Relaxed structures from a DFT study of C on F's site in YOF (R-3m)

They can include metastable forms and reference structures, such as a clean host or a free molecule. Learned potentials proposed many of the starting structures, and made any amorphous part.

A periodic cell (CF21O22Y22, charge +2, atomic moments summing to 0.7 μB), relaxed in r2SCAN:
66
Lattice="7.5924 -6.5752 0 -7.5924 -2.1917 6.2998 -1.8981 -7.6711 -6.2998" pbc="T T T"
F 0.008 -8.795 -5.616
Y 1.941 -9.853 -4.562
Y 3.811 -13.18 -4.49
Y -1.866 -9.859 -4.525
O 3.818 -11.014 -4.022
O 0.051 -10.949 -4.008
O -1.908 -7.687 -3.965
O 1.843 -7.679 -3.991
O -0.195 -13.272 -2.483
O 5.68 -9.646 -2.458
O 1.939 -9.884 -2.322
O -1.867 -9.862 -2.249
O -5.671 -9.834 -2.236
O -3.807 -6.558 -2.215
O -0.005 -6.61 -2.213
Y -0.007 -10.987 -1.789
Y 3.801 -10.919 -1.759
Y -3.761 -10.934 -1.708
Y -5.743 -7.666 -1.735
Y 1.915 -7.697 -1.749
Y -0.011 -4.384 -1.72
Y -1.901 -7.667 -1.628
Y 5.706 -7.632 -1.587
F -1.862 -12.094 -0.676
F 1.719 -12.086 -0.707
F -5.606 -12.05 -0.666
F 0.181 -8.922 -0.66
F -7.639 -8.771 -0.679
F 1.943 -5.518 -0.712
F -1.897 -5.295 -0.724
F -3.806 -8.756 -0.642
F 3.804 -8.742 -0.628
F -0.041 -2.243 -0.614
F -3.881 -4.405 0.607
F -1.914 -14.287 0.652
F -5.767 -7.658 0.675
F 5.712 -7.637 0.692
F 3.799 -4.381 0.677
F -3.686 -10.916 0.841
F 1.935 -7.624 0.797
F 0.025 -4.463 0.813
F -0.066 -11.012 0.89
C -1.616 -7.67 1.012
O -1.821 -8.959 1.568
Y 1.994 -5.403 1.628
Y -1.911 -12.215 1.658
Y 0.365 -8.963 1.679
Y -3.984 -8.67 1.694
Y -2.089 -5.338 1.689
Y -7.633 -8.828 1.785
Y 3.86 -8.717 1.786
O -0.612 -6.976 1.8
Y -5.747 -5.535 1.779
O -7.638 -6.663 2.34
O -3.897 -6.524 2.337
O 3.819 -6.536 2.314
O -1.897 -3.209 2.318
O 2.11 -9.974 2.365
O -3.72 -8.819 3.945
O 0.021 -8.841 3.938
O -1.852 -5.475 3.959
O -5.722 -5.499 4.076
Y -3.779 -6.582 4.554
Y -0.063 -6.648 4.601
Y -5.643 -3.315 4.631
F -1.911 -7.66 5.63

A periodic cell (CF21O22Y22, charge +1, atomic moments summing to 1.4 μB), relaxed in r2SCAN:
66
Lattice="7.5924 -6.5752 0 -7.5924 -2.1917 6.2998 -1.8981 -7.6711 -6.2998" pbc="T T T"
F -0.017 -8.804 -5.618
Y 3.832 -13.19 -4.51
Y 1.87 -9.942 -4.504
Y -1.848 -9.811 -4.536
O 0.005 -10.99 -3.96
O 1.825 -7.794 -3.96
O -1.874 -7.662 -3.981
O 3.784 -11.018 -3.949
O -1.887 -9.859 -2.258
O 5.701 -9.882 -2.285
O 0.02 -6.578 -2.267
O 0.028 -13.175 -2.239
O 1.894 -9.898 -2.214
O -3.775 -6.619 -2.227
Y 0.049 -4.393 -1.769
Y -3.817 -10.975 -1.741
Y -0.014 -10.982 -1.704
Y 3.82 -10.99 -1.695
Y -5.68 -7.715 -1.702
Y -1.878 -7.676 -1.682
Y 1.883 -7.693 -1.688
Y 5.708 -7.697 -1.734
F 0.083 -2.242 -0.795
F -5.719 -12.088 -0.653
F -1.952 -12.094 -0.712
F 1.927 -12.101 -0.652
F -3.924 -8.918 -0.662
F -7.56 -8.799 -0.661
F 3.811 -8.764 -0.671
F -1.829 -5.364 -0.684
F -0.027 -8.749 -0.612
F 1.914 -5.467 -0.646
F -1.888 -14.271 0.694
F -3.82 -11.102 0.713
F -0.023 -11.01 0.669
F 1.915 -7.663 0.703
F 5.755 -7.684 0.656
F 3.816 -4.416 0.71
F 0.091 -4.309 0.685
F -5.665 -7.697 0.835
C -2.225 -7.502 0.848
F -3.782 -4.405 0.804
O -3.229 -6.915 1.54
Y -5.781 -5.437 1.642
Y -3.881 -9.072 1.731
Y -7.587 -8.791 1.747
Y 3.778 -8.769 1.735
Y -1.683 -5.274 1.706
Y -1.912 -12.127 1.758
Y -0.072 -8.728 1.751
Y 1.95 -5.502 1.783
O -1.908 -9.956 2.307
O 1.832 -9.874 2.267
O -7.597 -6.576 2.291
O 3.833 -6.597 2.325
O 0.064 -6.526 2.322
O -1.854 -3.184 2.313
O -5.498 -5.594 3.839
O -1.979 -5.513 3.931
O -0.014 -8.758 4.017
O -3.821 -8.726 3.961
O -3.83 -2.242 3.979
Y -5.686 -3.32 4.528
Y 0.005 -6.589 4.579
Y -3.752 -6.615 4.729
F -1.89 -7.675 5.646

A periodic cell (CF21O22Y22, charge +1, atomic moments summing to 1.4 μB), relaxed in r2SCAN:
66
Lattice="7.5924 -6.5752 0 -7.5924 -2.1917 6.2998 -1.8981 -7.6711 -6.2998" pbc="T T T"
F -0.041 -8.789 -5.625
Y 3.804 -13.176 -4.531
Y 1.851 -9.948 -4.524
Y -1.859 -9.799 -4.535
O -0.003 -10.993 -3.973
O 3.765 -10.996 -3.965
O 1.795 -7.802 -3.966
O -1.908 -7.652 -3.958
O 0.007 -13.173 -2.264
O -1.882 -9.854 -2.264
O 5.695 -9.88 -2.31
O -0.001 -6.58 -2.284
O 1.859 -9.889 -2.2
O -3.811 -6.593 -2.249
Y 0.043 -4.391 -1.785
Y -3.814 -10.967 -1.744
Y -0.031 -10.991 -1.707
Y 3.802 -10.972 -1.706
Y -5.702 -7.713 -1.709
Y -1.938 -7.651 -1.675
Y 1.853 -7.691 -1.686
Y 5.695 -7.703 -1.742
F 0.054 -2.234 -0.793
F -5.738 -12.1 -0.67
F -1.941 -12.088 -0.701
F 1.918 -12.109 -0.656
F -3.868 -8.906 -0.709
F -7.605 -8.799 -0.688
F 3.812 -8.765 -0.681
F 1.899 -5.471 -0.668
F -1.802 -5.383 -0.708
F -0.148 -8.667 -0.544
F 5.747 -7.663 0.645
F -1.914 -14.276 0.687
F -3.844 -11.093 0.688
F 0 -10.995 0.661
F -5.695 -7.753 0.749
F 1.906 -7.686 0.689
F -3.765 -4.378 0.745
F 3.806 -4.424 0.67
F 0.081 -4.295 0.685
C -2.607 -7.282 0.995
Y -5.734 -5.466 1.646
Y -1.91 -12.124 1.738
Y -3.91 -9.085 1.736
Y -7.614 -8.794 1.741
Y 3.772 -8.765 1.728
Y -1.686 -5.252 1.705
Y -0.056 -8.757 1.767
Y 1.938 -5.5 1.753
O -3.516 -6.76 1.869
O -1.92 -9.939 2.264
O 1.839 -9.88 2.266
O -7.586 -6.58 2.266
O 3.812 -6.596 2.309
O 0.041 -6.547 2.275
O -1.865 -3.165 2.308
O -5.538 -5.579 3.859
O -1.942 -5.488 3.938
O -3.843 -8.774 3.965
O -0.025 -8.767 4.006
O -3.837 -2.236 3.986
Y -5.694 -3.325 4.532
Y -3.75 -6.62 4.638
Y -0.003 -6.592 4.566
F -1.904 -7.672 5.603

A periodic cell (CF21O22Y22, atomic moments summing to 0.6 μB), relaxed in r2SCAN:
66
Lattice="7.5924 -6.5752 0 -7.5924 -2.1917 6.2998 -1.8981 -7.6711 -6.2998" pbc="T T T"
F -0.058 -8.747 -5.635
Y 3.812 -13.138 -4.525
Y 1.864 -9.878 -4.536
Y -1.876 -9.764 -4.514
O 3.772 -10.955 -3.979
O 0.007 -10.931 -3.976
O 1.782 -7.739 -3.977
O -1.915 -7.618 -3.937
O 0.021 -13.113 -2.269
O 5.702 -9.828 -2.331
O -0.007 -6.537 -2.261
O -1.884 -9.822 -2.248
O 1.876 -9.84 -2.223
O -3.814 -6.544 -2.244
Y -3.823 -10.93 -1.765
Y 0.042 -4.351 -1.79
Y -0.017 -10.936 -1.709
Y 3.811 -10.923 -1.719
Y -5.704 -7.672 -1.718
Y 5.698 -7.665 -1.749
Y 1.862 -7.639 -1.712
Y -1.959 -7.605 -1.582
F -3.922 -8.88 -0.778
F -1.814 -5.275 -0.755
F 0.06 -2.205 -0.802
F -1.929 -12.052 -0.696
F 1.915 -12.054 -0.672
F -5.735 -12.047 -0.694
F -7.609 -8.756 -0.698
F 3.826 -8.733 -0.691
F 1.91 -5.42 -0.69
F -0.099 -8.665 -0.575
F -0.002 -10.968 0.649
F 5.758 -7.61 0.634
F 3.812 -4.369 0.649
F -1.907 -14.242 0.691
F -3.835 -11.035 0.679
F -5.706 -7.691 0.713
F 1.917 -7.625 0.66
F -3.79 -4.333 0.717
F 0.088 -4.266 0.694
C -2.511 -7.294 0.96
Y -5.709 -5.442 1.628
Y -1.899 -12.076 1.727
Y -3.837 -8.982 1.705
Y -0.092 -8.685 1.737
Y 3.762 -8.731 1.716
Y 1.949 -5.439 1.744
Y -1.692 -5.302 1.687
Y -7.616 -8.768 1.76
O -3.482 -6.729 1.919
O 1.826 -9.843 2.242
O -1.894 -9.913 2.273
O -7.58 -6.549 2.265
O 0.088 -6.504 2.297
O 3.817 -6.55 2.298
O -1.89 -3.117 2.296
O -5.536 -5.531 3.849
O -3.816 -8.745 3.987
O -0.028 -8.72 3.995
O -1.909 -5.45 3.965
O -3.866 -2.197 3.962
Y -5.705 -3.288 4.503
Y -3.728 -6.588 4.586
Y 0.015 -6.544 4.564
F -1.893 -7.625 5.601

A periodic cell (CF43O44Y44, charge -3), relaxed in r2SCAN:
132
Lattice="-1.8981 -1.0959 12.5995 -11.3886 2.1917 -6.2998 3.7962 -10.9587 -6.2998" pbc="T T T"
O -7.593 -8.773 -10.365
O -5.662 -7.658 -8.584
O -7.594 -4.342 -8.642
Y -3.798 -8.776 -8.039
Y -5.699 -5.486 -8.041
Y -7.592 -8.773 -7.794
F -7.589 -6.374 -7.085
F -1.895 -9.871 -6.993
F -3.765 -6.553 -6.996
F -9.48 -3.318 -6.963
C -7.592 -8.769 -5.585
F -0.007 -8.76 -5.615
F -3.763 -8.734 -5.631
F -9.524 -5.485 -5.611
F -5.65 -5.469 -5.63
F -1.885 -5.459 -5.615
F -7.581 -2.186 -5.638
F -9.466 1.068 -5.589
Y -5.851 -9.77 -4.661
Y -7.593 -6.761 -4.656
Y -1.921 -9.862 -4.567
Y -0.001 -6.576 -4.554
Y -9.47 -3.312 -4.56
Y -5.693 -3.315 -4.573
Y -7.569 -0.018 -4.578
Y 1.915 -9.881 -4.535
Y -3.783 -6.565 -4.547
O -1.883 -7.667 -3.998
O 1.892 -7.671 -4.006
O -3.777 -4.365 -4
O -7.582 -4.328 -4.008
O -9.47 -1.108 -4.012
O -5.661 -1.118 -4.039
O -5.559 -7.593 -3.899
O -5.705 -9.852 -2.255
O 1.864 -9.853 -2.285
O -1.908 -9.847 -2.293
O -0.001 -6.571 -2.281
O -9.496 -3.31 -2.288
O -5.675 -3.3 -2.292
O -1.872 -3.29 -2.28
O -11.382 -0.043 -2.286
O -7.53 -0.032 -2.345
O -3.792 0.008 -2.292
O -7.591 -6.595 -2.249
O -3.732 -6.536 -2.237
Y -7.587 -4.419 -1.778
Y -5.674 -1.112 -1.764
Y -1.863 -1.078 -1.768
Y -9.493 -7.675 -1.726
Y -5.691 -7.67 -1.732
Y -1.89 -7.668 -1.725
Y 1.903 -7.679 -1.731
Y -3.772 -4.373 -1.735
Y 0.012 -4.387 -1.717
Y -9.477 -1.106 -1.745
F -9.308 0.989 -0.796
F -3.782 -8.763 -0.675
F -0.027 -8.755 -0.681
F -9.506 -5.472 -0.687
F -5.678 -5.467 -0.677
F -7.577 -2.2 -0.705
F -3.781 -2.197 -0.699
F 0.003 -2.202 -0.666
F -7.592 -8.771 -0.631
F -1.867 -5.461 -0.649
F -5.678 -1.103 0.648
F -0.029 -10.939 0.671
F -9.506 -7.651 0.71
F -5.681 -7.665 0.711
F -1.917 -7.654 0.694
F -7.603 -4.398 0.665
F -3.791 -4.384 0.687
F 0.013 -4.386 0.701
F -9.499 -1.124 0.659
F -1.913 -1.107 0.686
Y -3.8 -8.771 1.735
Y -9.495 -5.473 1.725
Y -5.706 -5.482 1.723
Y -1.893 -5.474 1.743
Y -11.392 -2.195 1.746
Y -7.609 -2.168 1.71
Y -3.808 -2.192 1.718
Y -7.616 -8.787 1.76
Y -0.009 -8.768 1.757
Y 0.01 -2.173 1.764
O -5.686 -9.873 2.285
O -1.917 -9.867 2.297
O -7.596 -6.573 2.282
O -3.798 -6.569 2.29
O -0.009 -6.566 2.302
O -9.487 -3.281 2.271
O -5.72 -3.296 2.251
O -1.903 -3.287 2.285
O -7.54 -0.03 2.282
O -3.808 -0.006 2.281
O 1.766 -9.795 2.407
O -11.387 -0.149 2.402
O -3.848 -2.221 3.95
O -3.794 -8.758 4.005
O -5.692 -5.471 3.991
O -1.908 -5.485 4.008
O -7.602 -2.198 3.993
O -0.065 -8.738 4.064
O -11.385 -2.255 4.058
Y -5.71 -3.283 4.537
Y -7.619 0.014 4.516
Y -1.906 -9.863 4.574
Y -3.803 -6.57 4.563
Y -0.008 -6.574 4.573
Y -9.489 -3.293 4.553
Y -1.901 -3.282 4.561
Y -11.386 0 4.571
Y -3.807 -0.004 4.557
F -2.08 -1.201 5.505
F -0.016 -10.961 5.628
F -1.935 -7.656 5.637
F -7.597 -4.388 5.598
F -3.804 -4.383 5.597
F -0.005 -4.417 5.609
F -9.473 -1.107 5.607
F -5.705 -1.103 5.595
F -5.691 -3.303 6.941
F -0.013 -6.6 6.985
F -1.893 -3.325 6.97
F -7.59 0.002 6.975
Y -1.739 -1.006 7.943
Y -3.779 -4.361 8.037
Y -5.664 -1.105 8.022
O -1.9 -5.491 8.606
O -3.845 -2.223 8.596
O -1.881 -1.091 10.35

A periodic cell (CF43O44Y44, charge -1, atomic moments summing to 1.3 μB), relaxed in r2SCAN:
132
Lattice="-1.8981 -1.0959 12.5995 -11.3886 2.1917 -6.2998 3.7962 -10.9587 -6.2998" pbc="T T T"
O -7.595 -8.768 -10.374
O -5.69 -7.669 -8.603
O -7.593 -4.363 -8.614
Y -7.593 -8.771 -8.024
Y -3.8 -8.775 -8.042
Y -5.704 -5.482 -8.039
F -1.904 -9.862 -6.987
F -3.795 -6.571 -6.99
F -7.593 -6.48 -7.036
F -9.487 -3.3 -6.977
C -7.594 -8.77 -5.611
F -3.792 -8.755 -5.612
F -0.008 -8.763 -5.615
F -9.499 -5.48 -5.607
F -5.684 -5.476 -5.614
F -1.897 -5.466 -5.614
F -7.587 -2.194 -5.62
F -9.474 1.082 -5.617
Y -1.914 -9.86 -4.564
Y 1.898 -9.866 -4.569
Y -5.739 -9.83 -4.551
Y -3.784 -6.564 -4.558
Y -0.002 -6.574 -4.561
Y -9.483 -3.299 -4.561
Y -5.694 -3.3 -4.566
Y -7.582 -0.007 -4.573
Y -7.596 -6.628 -4.543
O -1.891 -7.668 -4.003
O 1.894 -7.668 -4.012
O -5.622 -7.623 -3.959
O -7.59 -4.368 -3.999
O -3.788 -4.372 -4.004
O -9.485 -1.1 -4.017
O -5.678 -1.105 -4.023
O -5.701 -9.855 -2.273
O -1.9 -9.857 -2.291
O 1.89 -9.862 -2.303
O -7.594 -6.583 -2.27
O -3.766 -6.556 -2.266
O 0.002 -6.575 -2.286
O -9.496 -3.288 -2.288
O -5.688 -3.288 -2.29
O -1.892 -3.286 -2.284
O -11.389 -0.009 -2.303
O -7.563 -0.016 -2.323
O -3.798 0.006 -2.289
Y -9.507 -7.659 -1.722
Y -5.681 -7.661 -1.726
Y -1.892 -7.669 -1.728
Y 1.906 -7.675 -1.735
Y -7.593 -4.383 -1.744
Y -3.788 -4.379 -1.732
Y 0.003 -4.387 -1.728
Y -9.485 -1.09 -1.743
Y -5.688 -1.098 -1.746
Y -1.894 -1.09 -1.74
F -9.387 1.043 -0.751
F -7.593 -8.765 -0.673
F -3.792 -8.765 -0.681
F -0.003 -8.766 -0.684
F -9.498 -5.467 -0.688
F -5.693 -5.472 -0.684
F -1.886 -5.47 -0.67
F -7.592 -2.189 -0.693
F -3.798 -2.192 -0.692
F -0.001 -2.194 -0.683
F -0.006 -10.95 0.688
F -9.499 -7.652 0.684
F -5.692 -7.666 0.691
F -1.907 -7.663 0.688
F -7.599 -4.382 0.677
F -3.799 -4.381 0.685
F 0.004 -4.383 0.691
F -9.499 -1.099 0.68
F -5.697 -1.094 0.675
F -1.916 -1.102 0.676
Y -7.6 -8.772 1.728
Y -3.8 -8.765 1.736
Y -0.016 -8.756 1.746
Y -9.493 -5.475 1.729
Y -5.701 -5.477 1.73
Y -1.904 -5.474 1.738
Y -11.393 -2.196 1.739
Y -7.604 -2.178 1.727
Y -3.807 -2.192 1.727
Y 0.001 -2.187 1.73
O -5.692 -9.865 2.283
O -1.91 -9.861 2.294
O 1.819 -9.816 2.344
O -7.595 -6.572 2.282
O -3.802 -6.572 2.291
O -0.009 -6.563 2.296
O -9.491 -3.283 2.283
O -5.712 -3.29 2.275
O -1.903 -3.285 2.284
O -11.39 -0.075 2.337
O -7.585 -0.004 2.297
O -3.806 0.001 2.283
O -3.8 -8.76 4.007
O -0.036 -8.747 4.036
O -5.699 -5.477 4.002
O -1.908 -5.476 4.009
O -11.389 -2.219 4.031
O -7.594 -2.192 4.005
O -3.827 -2.204 3.978
Y -1.909 -9.857 4.569
Y -3.803 -6.57 4.564
Y -0.011 -6.566 4.569
Y -9.49 -3.29 4.561
Y -5.702 -3.289 4.555
Y -1.909 -3.277 4.56
Y -11.388 -0.009 4.573
Y -7.594 0.004 4.555
Y -3.797 -0.006 4.559
F -0.011 -10.956 5.615
F -1.919 -7.66 5.626
F -7.594 -4.386 5.61
F -3.801 -4.379 5.611
F -0.007 -4.383 5.61
F -1.999 -1.15 5.553
F -9.48 -1.101 5.609
F -5.695 -1.097 5.609
F -0.007 -6.577 6.984
F -5.691 -3.29 6.973
F -1.899 -3.293 6.988
F -7.588 0 6.981
Y -3.789 -4.368 8.038
Y -5.681 -1.096 8.033
Y -1.856 -1.063 8.054
O -1.903 -5.485 8.598
O -3.808 -2.195 8.601
O -1.892 -1.087 10.329

A periodic cell (CF43O44Y44, charge +1, atomic moments summing to 1.4 μB), relaxed in r2SCAN:
132
Lattice="-1.8981 -1.0959 12.5995 -11.3886 2.1917 -6.2998 3.7962 -10.9587 -6.2998" pbc="T T T"
O -7.609 -8.752 -10.292
O -5.705 -7.664 -8.575
O -7.587 -4.35 -8.605
Y -5.681 -5.454 -8.06
Y -7.621 -8.748 -7.997
Y -3.8 -8.745 -8.012
F -1.88 -9.846 -6.988
F -3.791 -6.559 -6.987
F -7.533 -6.439 -7.003
F -9.481 -3.309 -6.954
F -3.795 -8.761 -5.618
F 0.007 -8.769 -5.611
F -1.852 -5.518 -5.638
F -5.612 -5.389 -5.618
F -7.59 -2.139 -5.618
F -9.506 1.112 -5.605
F -9.458 -5.482 -5.523
C -8.125 -8.459 -5.385
Y -1.909 -9.863 -4.559
Y -5.747 -9.835 -4.551
O -9.07 -7.912 -4.55
Y -3.746 -6.58 -4.564
Y 0.025 -6.6 -4.554
Y -7.382 -6.335 -4.584
Y -9.499 -3.243 -4.565
Y -5.654 -3.202 -4.551
Y 1.882 -9.871 -4.537
Y -7.616 0.024 -4.549
O -1.88 -7.676 -4.001
O 1.917 -7.684 -3.994
O -5.646 -7.618 -4.014
O -3.792 -4.392 -3.991
O -7.553 -4.244 -3.989
O -9.505 -1.075 -3.994
O -5.709 -1.047 -3.98
O -7.646 -6.554 -2.354
O -1.904 -9.865 -2.282
O 1.887 -9.866 -2.255
O -5.735 -9.834 -2.299
O -3.783 -6.573 -2.28
O 0.014 -6.597 -2.274
O -9.503 -3.28 -2.292
O -5.674 -3.255 -2.271
O -1.894 -3.314 -2.26
O -11.408 0.013 -2.278
O -7.632 0.029 -2.254
O -3.792 0.019 -2.287
Y -5.691 -7.655 -1.738
Y -1.896 -7.675 -1.736
Y 1.922 -7.664 -1.724
Y -3.796 -4.384 -1.718
Y 0.002 -4.401 -1.718
Y -7.593 -4.334 -1.716
Y -9.52 -1.08 -1.715
Y -5.71 -1.065 -1.71
Y -1.929 -1.114 -1.706
Y -9.441 -7.697 -1.613
F -7.595 -8.765 -0.682
F -3.813 -8.759 -0.69
F 0.016 -8.788 -0.673
F -9.497 -5.487 -0.681
F -5.726 -5.483 -0.713
F -1.892 -5.497 -0.667
F -7.601 -2.181 -0.687
F -3.8 -2.171 -0.676
F -0.007 -2.155 -0.694
F -9.6 1.162 -0.603
F -9.484 -7.672 0.677
F -5.707 -7.667 0.677
F -1.886 -7.69 0.679
F -7.604 -4.375 0.674
F -3.813 -4.384 0.676
F 0.002 -4.362 0.689
F -9.503 -1.085 0.679
F -5.71 -1.076 0.695
F -1.908 -1.087 0.695
F 0.016 -10.983 0.784
Y -0.046 -8.736 1.642
Y -3.818 -8.764 1.735
Y -9.485 -5.464 1.746
Y -5.699 -5.471 1.724
Y -1.909 -5.471 1.725
Y -11.376 -2.248 1.739
Y -7.605 -2.166 1.739
Y -3.818 -2.192 1.736
Y -0.013 -2.171 1.749
Y -7.597 -8.771 1.765
O -5.703 -9.85 2.307
O -1.899 -9.835 2.281
O -7.596 -6.572 2.282
O -3.797 -6.578 2.274
O -0.015 -6.58 2.269
O -9.483 -3.277 2.293
O -5.719 -3.283 2.277
O -1.909 -3.29 2.284
O -11.41 -0.073 2.293
O -7.626 0.031 2.296
O -3.805 -0.002 2.309
O 0.177 -8.863 3.853
O -3.788 -8.769 4.012
O -5.682 -5.473 3.988
O -1.89 -5.504 3.997
O -11.393 -2.209 4.029
O -7.594 -2.165 4.013
O -3.825 -2.213 3.988
Y -1.871 -9.867 4.543
Y -3.792 -6.578 4.548
Y 0.022 -6.593 4.531
Y -1.915 -3.313 4.54
Y -9.484 -3.273 4.578
Y -5.705 -3.286 4.557
Y -11.399 -0.013 4.565
Y -7.609 0.018 4.564
Y -3.808 -0.024 4.571
F 0.009 -10.942 5.634
F -1.801 -7.725 5.55
F -7.599 -4.361 5.606
F -3.814 -4.402 5.613
F -0.008 -4.407 5.604
F -1.999 -1.22 5.601
F -9.507 -1.057 5.611
F -5.685 -1.079 5.636
F 0.006 -6.594 6.983
F -1.925 -3.409 6.988
F -5.713 -3.282 6.98
F -7.602 0.011 6.992
Y -3.817 -4.463 8.049
Y -1.995 -1.396 8.019
Y -5.716 -1.084 8.038
O -1.897 -5.519 8.615
O -3.886 -2.296 8.621
O -1.939 -1.055 10.252

A periodic cell (CF43O44Y44, charge +3), relaxed in r2SCAN:
132
Lattice="-1.8981 -1.0959 12.5995 -11.3886 2.1917 -6.2998 3.7962 -10.9587 -6.2998" pbc="T T T"
O -7.584 -8.764 -10.282
O -7.585 -4.387 -8.573
O -5.707 -7.683 -8.536
Y -3.793 -8.766 -8.028
Y -7.613 -8.747 -8.015
Y -5.69 -5.478 -7.999
F -9.495 -3.135 -7.056
F -7.609 -6.53 -6.954
F -1.956 -9.844 -6.913
F -3.8 -6.592 -6.949
F -9.565 -5.336 -5.66
F 0.062 -8.802 -5.632
F -1.882 -5.448 -5.613
F -7.603 -2.144 -5.619
F -9.483 1.127 -5.602
F -3.793 -8.714 -5.434
F -5.693 -5.591 -5.413
C -7.399 -8.803 -5.183
Y 1.94 -9.866 -4.569
O -6.38 -8.151 -4.639
Y 0.04 -6.606 -4.57
Y -3.643 -6.47 -4.642
Y -7.809 -6.346 -4.643
Y -9.546 -3.202 -4.569
Y -1.762 -9.877 -4.55
Y -5.7 -3.261 -4.546
Y -7.596 -0.003 -4.53
O -1.837 -7.656 -4.021
O 1.921 -7.678 -4.012
O -3.753 -4.354 -3.994
O -7.65 -4.274 -4.006
O -9.52 -1.055 -3.996
O -5.72 -1.103 -3.969
O -3.969 -6.7 -2.469
O -5.668 -9.892 -2.408
O -7.502 -6.599 -2.407
O -1.874 -9.846 -2.274
O 1.911 -9.847 -2.283
O 0.004 -6.557 -2.285
O -9.507 -3.265 -2.283
O -5.704 -3.299 -2.266
O -1.869 -3.278 -2.291
O -11.39 0.028 -2.25
O -7.601 -0.006 -2.261
O -3.826 0.011 -2.24
Y -9.49 -7.658 -1.778
Y -1.899 -7.677 -1.755
Y 1.888 -7.652 -1.753
Y 0.001 -4.356 -1.767
Y -7.598 -4.368 -1.732
Y -3.814 -4.387 -1.742
Y -9.503 -1.088 -1.738
Y -5.701 -1.102 -1.688
Y -1.908 -1.099 -1.718
Y -5.724 -7.697 -1.594
F -1.985 -5.519 -0.775
F -7.593 -8.756 -0.683
F -3.823 -8.787 -0.684
F -0.005 -8.743 -0.685
F -9.425 -5.52 -0.735
F -5.658 -5.527 -0.677
F -3.756 -2.232 -0.714
F 0.045 -2.168 -0.675
F -7.639 -2.187 -0.623
F -9.445 1.078 -0.593
F -0.056 -4.372 0.646
F -0.109 -10.914 0.675
F -9.453 -7.68 0.685
F -5.707 -7.694 0.691
F -1.937 -7.657 0.671
F -7.547 -4.435 0.685
F -3.786 -4.387 0.691
F -5.618 -1.158 0.669
F -1.884 -1.097 0.677
F -9.539 -1.133 0.848
O -11.308 0.909 1.527
Y -11.38 -2.387 1.644
Y -0.103 -8.702 1.726
Y -9.448 -5.535 1.748
Y -1.918 -5.458 1.734
Y -3.777 -2.206 1.747
Y -9.059 0.842 1.714
Y -7.595 -8.766 1.802
Y -3.804 -8.769 1.768
Y -5.664 -5.498 1.777
Y -7.511 -2.329 1.767
Y -0.027 -2.173 1.762
O -5.702 -9.863 2.327
O -1.931 -9.854 2.316
O 1.795 -9.776 2.265
O -7.559 -6.592 2.345
O -3.791 -6.586 2.307
O -0.031 -6.539 2.289
O -9.473 -3.358 2.29
O -5.653 -3.332 2.335
O -1.887 -3.278 2.321
O -7.34 -0.166 2.348
O -3.742 -0.008 2.305
O -11.368 -1.968 3.821
O -3.804 -8.766 4.039
O -0.017 -8.755 4.014
O -1.898 -5.465 4.015
O -3.789 -2.183 4.033
O -5.666 -5.486 4.07
O -7.583 -2.254 4.058
Y -0.003 -6.577 4.544
Y -1.903 -9.855 4.584
Y -3.768 -6.574 4.573
Y -9.481 -3.285 4.559
Y -5.661 -3.306 4.621
Y -1.894 -3.275 4.575
Y -7.519 -0.053 4.627
Y -3.78 0.014 4.567
Y -11.375 0.039 4.727
F 0.091 -10.982 5.562
F -1.899 -7.665 5.636
F -0.01 -4.372 5.635
F -9.497 -1.065 5.62
F -5.704 -1.101 5.632
F -7.613 -4.464 5.688
F -3.717 -4.33 5.692
F -1.917 -1.065 5.659
F 0.05 -6.62 6.954
F -5.718 -3.288 7.002
F -7.617 -0.005 7.006
F -1.778 -3.199 7.201
Y -2.182 -0.994 7.975
Y -3.778 -4.35 8.055
Y -5.781 -1.085 8.073
O -1.876 -5.525 8.568
O -3.898 -2.169 8.61
O -1.802 -1.142 10.187
